Relaxed structures: Ta4MoS10

The amount of V in Ta4MoS10 was varied, by putting it in place of one Ta atom (site 4 of 4) in cells of 45 and 15 atoms. In each cell the atoms and the lattice relaxed.

Ta4MoS10 (R3m), relaxed in r2SCAN+D3(BJ):
{"group": "R3m", "cell": {"a": 3.293, "c": 91.34}, "sites": [["Mo", "3a", 0, 0, 0], ["S", "3a", 0, 0, 0.1162], ["S", "3a", 0, 0, 0.1503], ["S", "3a", 0, 0, 0.3168], ["S", "3a", 0, 0, 0.3499], ["S", "3a", 0, 0, 0.5165], ["S", "3a", 0, 0, 0.5506], ["S", "3a", 0, 0, 0.7158], ["S", "3a", 0, 0, 0.75], ["S", "3a", 0, 0, 0.9168], ["S", "3a", 0, 0, 0.9509], ["Ta", "3a", 0, 0, 0.2002], ["Ta", "3a", 0, 0, 0.3996], ["Ta", "3a", 0, 0, 0.6005], ["Ta", "3a", 0, 0, 0.7999]]}

V substituting for Ta (site 4 of 4) in Ta4MoS10 (R3m), 8.33% V, spin-polarized, relaxed in r2SCAN+D3(BJ):
45
Lattice="-4.929 -2.8458 -0.0001 4.9291 -2.846 0 1.6434 0.9488 30.4487" pbc="T T T"
S -3.286 -1.897 1.507
S 0 -1.897 1.507
S 3.286 -1.897 1.508
S -1.643 -2.846 4.478
S 1.643 -2.846 4.478
S 0 0 4.478
Ta 0 -3.795 6.039
Ta -1.643 -0.949 6.039
Ta 1.643 -0.949 6.039
S -1.643 -2.846 7.601
S 1.643 -2.846 7.601
S 0 0 7.601
S 0 -3.794 10.602
S -1.643 -0.948 10.602
S 1.643 -0.949 10.602
Ta -3.286 -1.897 12.162
Ta 0 -1.897 12.162
Ta 3.286 -1.897 12.162
S 0 -3.794 13.726
S -1.643 -0.948 13.726
S 1.643 -0.949 13.726
S -3.286 -1.897 16.729
S 0 -1.897 16.729
S 3.286 -1.897 16.729
Ta -1.642 -2.846 18.29
Ta 1.643 -2.846 18.29
Ta 0 0.001 18.29
S -3.285 -1.898 19.853
S 0 -1.896 19.853
S 3.285 -1.898 19.854
S -1.618 -2.859 22.859
S 1.619 -2.86 22.859
S 4.931 -2.818 22.859
V -0.002 -3.796 24.396
Ta 3.287 -3.792 24.387
Ta 1.645 -0.949 24.387
S -1.62 -2.857 25.927
S 1.62 -2.859 25.926
S 4.931 -2.82 25.927
S 0.001 -3.794 28.926
S -1.643 -0.948 28.925
S 1.644 -0.948 28.925
Mo -3.286 -1.897 30.439
Mo 0 -1.897 30.439
Mo 3.287 -1.897 30.439

V substituting for Ta (site 4 of 4) in Ta4MoS10 (R3m), 8.33% V, spin-polarized, relaxed in rVV10:
45
Lattice="-4.9931 -2.8827 -0.0005 4.993 -2.8827 0.0002 1.6665 0.9622 30.5825" pbc="T T T"
S -3.329 -1.922 1.521
S 0 -1.922 1.521
S 3.329 -1.922 1.522
S -1.663 -2.882 4.477
S 1.666 -2.882 4.477
S 0.001 0.001 4.477
Ta 0.001 -3.843 6.061
Ta -1.663 -0.96 6.061
Ta 1.665 -0.96 6.062
S -1.663 -2.882 7.648
S 1.665 -2.882 7.648
S 0.001 0.001 7.648
S 0.001 -3.843 10.633
S -1.663 -0.96 10.633
S 1.666 -0.96 10.633
Ta -3.327 -1.921 12.217
Ta 0.001 -1.921 12.217
Ta 3.33 -1.921 12.217
S 0.001 -3.843 13.805
S -1.663 -0.96 13.805
S 1.666 -0.96 13.805
S -3.327 -1.921 16.79
S 0.001 -1.921 16.79
S 3.329 -1.921 16.79
Ta -1.663 -2.883 18.374
Ta 1.665 -2.883 18.374
Ta 4.994 -2.882 18.374
S -3.327 -1.922 19.961
S 0.001 -1.92 19.962
S 3.328 -1.922 19.962
S -1.629 -2.902 22.958
S 1.631 -2.902 22.958
S 4.994 -2.842 22.959
V 0.001 -3.843 24.51
Ta -1.663 -0.961 24.502
Ta 1.665 -0.96 24.502
S -1.63 -2.902 26.056
S 1.632 -2.901 26.057
S 4.994 -2.844 26.057
S 0.002 -3.842 29.027
S -1.662 -0.96 29.026
S 1.667 -0.96 29.026
Mo -3.327 -1.921 30.563
Mo 0.002 -1.921 30.563
Mo 3.331 -1.92 30.563

V substituting for Ta (site 4 of 4) in Ta4MoS10 (R3m), 25% V, spin-polarized, relaxed in r2SCAN+D3(BJ):
15
Lattice="1.6349 2.8318 0 -1.6349 2.8318 0 0 -1.8878 30.3176" pbc="T T T"
S 0 3.776 1.446
S 0 0 4.421
Ta 0 1.888 5.988
S 0 0 7.559
S 0 1.888 10.563
Ta 0 3.776 12.13
S 0 1.888 13.702
S 0 3.776 16.709
Ta 0 0 18.278
S 0 3.776 19.848
S 0 0 22.839
V 0 1.888 24.29
S 0 0 25.746
S 0 1.888 28.723
Mo 0 3.776 30.242

V substituting for Ta (site 4 of 4) in Ta4MoS10 (R3m), 25% V, spin-polarized, relaxed in rVV10:
15
Lattice="1.6553 2.8671 0 -1.6553 2.8671 0 0 -1.9114 30.4154" pbc="T T T"
S 0 3.823 1.459
S 0 0 4.416
Ta 0 1.911 6.006
S 0 0 7.598
S 0 1.911 10.58
Ta 0 3.823 12.17
S 0 1.911 13.763
S 0 3.823 16.746
Ta 0 0 18.336
S 0 3.823 19.929
S 0 0 22.912
V 0 1.911 24.379
S 0 0 25.852
S 0 1.911 28.788
Mo 0 3.823 30.328
